Relaxed structures: Hf3RhCu2

Films of Hf3RhCu2 were cut with (110) or (101) faces. Each has the bulk's composition, and bare surfaces. Indices refer to the conventional cell of the ordered crystal (P4/mmm). On the cubic axes of the simpler crystal in which Cu and Rh aren't told apart, (110) is of the type {110} and (101) is of the type {310}. The in-plane lattice was held at the bulk's, and all atoms relaxed.

Hf3RhCu2 (P4/mmm), relaxed in PBEsol:
{"group": "P4/mmm", "cell": {"a": 3.262, "c": 9.324}, "sites": [["Cu", "2h", 0.5, 0.5, 0.1649], ["Hf", "1a", 0, 0, 0], ["Hf", "2g", 0, 0, 0.3327], ["Rh", "1d", 0.5, 0.5, 0.5]]}

The (110) surface of Hf3RhCu2 (P4/mmm), 9.2 Å film, relaxed in r2SCAN:
24
Lattice="9.4597 0 0 0 4.6264 0 0 0 19.9195" pbc="T T F"
Hf 3.23 2.313 6.399
Hf 6.23 2.313 6.399
Cu 1.496 0 6.718
Rh 4.73 0 6.657
Cu 7.963 0 6.718
Hf 0 2.313 6.686
Cu 1.772 2.313 8.67
Cu 7.688 2.313 8.67
Hf 3.148 0 8.801
Hf 6.311 0 8.801
Rh 4.73 2.313 8.783
Hf 0 0 8.94
Hf 0 2.313 10.979
Rh 4.73 0 11.136
Hf 3.148 2.313 11.119
Hf 6.311 2.313 11.119
Cu 1.772 0 11.249
Cu 7.688 0 11.249
Hf 0 0 13.233
Cu 1.496 2.313 13.201
Cu 7.963 2.313 13.201
Rh 4.73 2.313 13.262
Hf 3.23 0 13.52
Hf 6.23 0 13.52

The (110) surface of Hf3RhCu2 (P4/mmm), 9.2 Å film, relaxed in PBEsol:
24
Lattice="9.3242 0 0 0 4.613 0 0 0 19.9195" pbc="T T F"
Hf 3.176 2.307 6.433
Hf 6.149 2.307 6.433
Rh 4.662 0 6.648
Cu 1.489 0 6.71
Cu 7.835 0 6.71
Hf 0 2.307 6.712
Cu 1.742 2.307 8.704
Cu 7.582 2.307 8.704
Hf 3.103 0 8.807
Hf 6.221 0 8.807
Rh 4.662 2.307 8.775
Hf 0 0 8.944
Hf 0 2.307 10.976
Rh 4.662 0 11.145
Hf 3.103 2.307 11.112
Hf 6.221 2.307 11.112
Cu 1.742 0 11.215
Cu 7.582 0 11.215
Hf 0 0 13.208
Cu 1.489 2.307 13.209
Cu 7.835 2.307 13.209
Rh 4.662 2.307 13.271
Hf 3.176 0 13.487
Hf 6.149 0 13.487

The (101) surface of Hf3RhCu2 (P4/mmm), 9.2 Å film, relaxed in r2SCAN:
18
Lattice="10.0093 0 0 0 3.2714 0 0 0 21.2213" pbc="T T F"
Cu 0.875 1.636 6.573
Hf 5.677 0 6.697
Hf 8.849 0 7.434
Rh 4.051 1.636 7.825
Hf 1.927 0 8.397
Cu 6.922 1.636 8.527
Cu 9.696 1.636 9.394
Hf 4.894 0 9.8
Hf 7.827 0 10.611
Rh 2.822 1.636 10.611
Hf 0.75 0 11.421
Cu 5.957 1.636 11.827
Cu 8.731 1.636 12.694
Hf 3.717 0 12.824
Rh 1.593 1.636 13.396
Hf 6.804 0 13.787
Hf 9.976 0 14.524
Cu 4.769 1.636 14.648

The (101) surface of Hf3RhCu2 (P4/mmm), 9.2 Å film, relaxed in PBEsol:
18
Lattice="9.8783 0 0 0 3.2619 0 0 0 21.2213" pbc="T T F"
Cu 0.945 1.631 6.629
Hf 5.628 0 6.718
Hf 8.761 0 7.436
Rh 3.992 1.631 7.81
Hf 1.907 0 8.474
Cu 6.87 1.631 8.523
Cu 9.566 1.631 9.4
Hf 4.858 0 9.781
Hf 7.724 0 10.611
Rh 2.785 1.631 10.611
Hf 0.712 0 11.441
Cu 5.883 1.631 11.821
Hf 3.663 0 12.748
Cu 8.578 1.631 12.699
Rh 1.578 1.631 13.411
Hf 6.687 0 13.785
Hf 9.82 0 14.503
Cu 4.625 1.631 14.592
